Triclinic PbGeSi14C4 from first principles

This crystal was built from SnSi7C2 (Cm; itself made from Si by substitution) by replacing Sn by Ge, then replacing 50% of the Ge by Pb in an ordered pattern.

r2SCAN: meta-GGA DFT (VASP), gave the structure
PET-MAD-S 1.6: machine-learned potential, relaxed for itself

Computing times, on virtual CPUs of a shared Intel Xeon server
Method | k-points | One run
r2SCAN (VASP) | 5×5×4 | not given
r2SCAN (GPAW) | 5×5×4 | 7.1 min on 8 CPUs
r2SCAN+rVV10 (VASP) | 5×5×4 | not given
MS1 (VASP) | 5×5×4 | not given
HSE06 (VASP) | 6×6×4 | not given
PET-MAD-S 1.6 | n/a | under 1 s on 1 CPU
One run is the wall time to compute the 20-atom cell from scratch, at fixed geometry with those k-points, plus any analysis of its bands, orbitals and charges, which differs between methods. HSE06 (VASP) takes its exact exchange from every second k-point along each axis.

The formation energy's elemental references include diamond-cubic C.

Property | r2SCAN | PET-MAD-S 1.6
Formation energy (eV/atom) | 0.282 | 0.300
Volume per atom (Å³) | 16.72 | 16.70
Bulk modulus (GPa) | n/a | 108

It has no band gap in r2SCAN. The tight-binding model GFN1-xTB disagrees on the volume per atom, giving 17.99 Å³.

At 0 K, PET-MAD-S 1.6 finds no imaginary vibration in a supercell of 40 atoms. In r2SCAN it is unstable against its elements.

The crystal is triclinic (P1). Its primitive cell in POSCAR format:
PbGeSi14C4
1.0
6.2254 -0.0047 -0.003
-2.0844 6.9131 -0.0013
1.111 2.2199 7.7707
C Si Pb Ge
4 14 1 1
Direct
0.2966 0.1385 0.7473
0.2644 0.6314 0.7342
0.8513 0.3516 0.5366
0.847 0.8047 0.5383
0.527 0.2534 0.537
0.5209 0.7414 0.5309
0.0523 0.7302 0.1408
0.0466 0.223 0.1486
0.2879 0.8553 0.8615
0.2935 0.3582 0.8662
0.0701 0.9317 0.3276
0.0659 0.4405 0.3224
0.6222 0.9131 0.9577
0.6524 0.4325 0.9314
0.4447 0.0192 0.3806
0.4337 0.5107 0.3752
0.6756 0.1469 0.1075
0.6798 0.6366 0.1104
0.9328 0.0644 0.6778
0.9355 0.5666 0.6679